Relaxed structures: ErSeBr

In ErSeBr, every Se atom was replaced by S or Te. Each began in the structure of ErSeBr, and the atoms and the lattice relaxed within its symmetry.

ErSBr (Pmmn), spin-polarized, relaxed in r2SCAN+D3(BJ):
{"group": "Pmmn", "origin": 2, "cell": {"a": 4.012, "b": 5.311, "c": 8.045}, "sites": [["Br", "2b", 0.25, 0.75, 0.3783], ["Er", "2a", 0.25, 0.25, 0.8615], ["S", "2b", 0.25, 0.75, 0.9112]]}

ErTeBr (Pmmn), held on the lattice of ErSeBr, spin-polarized, relaxed in rVV10:
{"group": "Pmmn", "origin": 2, "cell": {"a": 4.15, "b": 5.656, "c": 7.83}, "sites": [["Br", "2b", 0.25, 0.75, 0.4403], ["Er", "2a", 0.25, 0.25, 0.7959], ["Te", "2b", 0.25, 0.75, 0.9093]]}

ErTeBr (Pmmn), held on the lattice of ErSeBr, spin-polarized, relaxed in r2SCAN+D3(BJ):
{"group": "Pmmn", "origin": 2, "cell": {"a": 4.075, "b": 5.571, "c": 7.946}, "sites": [["Br", "2b", 0.25, 0.75, 0.4102], ["Er", "2a", 0.25, 0.25, 0.8216], ["Te", "2b", 0.25, 0.75, 0.8916]]}
